Relaxed structures: SnGeSi

In SnGeSi, one Sn atom in 8 (next to 3 Ge and 1 Si) was replaced by Mg, In or Sb. All runs used one cell of 24 atoms, in which the atoms and the lattice relaxed.

SnGeSi (P1), relaxed in PBEsol (VASP):
24
Lattice="-0.0004 -8.2973 0.0048 2.4191 -4.1446 -6.8097 8.3703 -2.0779 6.779" pbc="T T T"
Ge 3.618 -10.368 -4.951
Ge 3.618 -6.22 -4.953
Si 2.49 -8.293 -4.251
Si 2.49 -4.144 -4.254
Ge 2.377 -8.299 -1.854
Ge 2.378 -4.15 -1.856
Ge 6.147 -10.371 -1.813
Ge 6.147 -6.222 -1.816
Si 8.418 -10.371 -1.013
Sn 4.838 -8.296 -0.961
Si 8.418 -6.222 -1.016
Sn 4.839 -4.147 -0.963
Sn 1.156 -6.224 -0.816
Sn 1.157 -2.075 -0.819
Sn 8.423 -10.371 1.63
Sn 8.424 -6.223 1.628
Sn 4.722 -8.299 1.795
Sn 4.722 -4.15 1.793
Si 3.483 -6.223 2.632
Si 3.483 -2.075 2.63
Ge 7.193 -8.296 2.678
Ge 7.193 -4.148 2.675
Si 7.076 -8.302 5.093
Si 7.076 -4.153 5.09

Mg substituting for Sn (next to 3 Ge and 1 Si) in SnGeSi (P1), 1 in 8, relaxed in PBEsol (VASP):
24
Lattice="-0.0072 -8.1333 0.0139 2.4256 -4.0529 -6.8116 8.4915 -2.038 6.8193" pbc="T T T"
Ge 3.661 -10.156 -5.001
Ge 3.692 -6.089 -4.876
Si 2.519 -4.051 -4.258
Si 2.521 -8.118 -4.244
Ge 2.429 -8.281 -1.853
Ge 2.375 -3.917 -1.873
Ge 6.223 -10.195 -1.803
Ge 6.252 -6.063 -1.749
Si 8.49 -10.15 -0.998
Sn 4.871 -8.127 -0.977
Si 8.517 -6.104 -0.983
Sn 4.796 -4.055 -0.979
Sn 1.208 -6.104 -0.886
Mg 1.019 -2.007 -0.663
Sn 8.554 -10.174 1.655
Sn 8.554 -6.088 1.659
Sn 4.82 -8.147 1.804
Sn 4.807 -4.056 1.789
Si 3.512 -6.101 2.638
Ge 7.282 -8.133 2.725
Ge 7.254 -4.058 2.724
Si 3.51 -2.028 2.703
Si 7.193 -8.142 5.143
Si 7.166 -4.08 5.13

In substituting for Sn (next to 3 Ge and 1 Si) in SnGeSi (P1), 1 in 8, relaxed in PBEsol (VASP):
24
Lattice="-0.0003 -8.1646 0.0044 2.4595 -4.0787 -6.8484 8.41 -2.0445 6.7813" pbc="T T T"
Ge 3.663 -10.203 -5.004
Ge 3.681 -6.119 -5.006
Si 2.537 -8.142 -4.266
Si 2.535 -4.095 -4.271
Ge 2.413 -8.229 -1.885
Ge 2.39 -4.019 -1.893
Ge 6.204 -10.22 -1.844
Ge 6.225 -6.109 -1.843
Si 8.476 -10.202 -1.046
Sn 4.857 -8.155 -0.992
Si 8.486 -6.128 -1.043
Sn 4.824 -4.09 -0.995
Sn 1.192 -6.126 -0.843
In 1.105 -2.037 -0.771
Sn 8.5 -10.211 1.607
Sn 8.499 -6.119 1.606
Sn 4.772 -8.171 1.775
Sn 4.766 -4.079 1.768
Si 3.488 -6.125 2.637
Si 3.483 -2.041 2.649
Ge 7.236 -8.165 2.677
Ge 7.221 -4.082 2.678
Si 7.126 -8.169 5.097
Si 7.111 -4.089 5.093

Sb substituting for Sn (next to 3 Ge and 1 Si) in SnGeSi (P1), 1 in 8, relaxed in PBEsol (VASP):
24
Lattice="0.0134 -8.3465 -0.0231 2.4248 -4.1961 -6.8574 8.3476 -2.0813 6.7977" pbc="T T T"
Ge 3.63 -10.44 -5.007
Ge 3.597 -6.265 -4.924
Si 2.479 -8.381 -4.313
Si 2.475 -4.162 -4.31
Ge 6.166 -10.445 -1.865
Ge 2.385 -8.325 -1.903
Ge 2.421 -4.24 -1.908
Ge 6.143 -6.293 -1.85
Si 8.443 -10.452 -1.06
Sn 4.851 -8.381 -0.993
Si 8.432 -6.275 -1.046
Sn 4.882 -4.19 -0.969
Sn 1.127 -6.271 -0.826
Sb 1.168 -2.131 -0.821
Sn 8.397 -10.423 1.58
Sn 8.388 -6.263 1.597
Sn 4.713 -8.336 1.769
Sn 4.709 -4.165 1.795
Si 3.489 -6.253 2.622
Si 3.486 -2.076 2.634
Ge 7.187 -8.347 2.654
Ge 7.196 -4.168 2.661
Si 7.042 -8.341 5.071
Si 7.042 -4.165 5.081
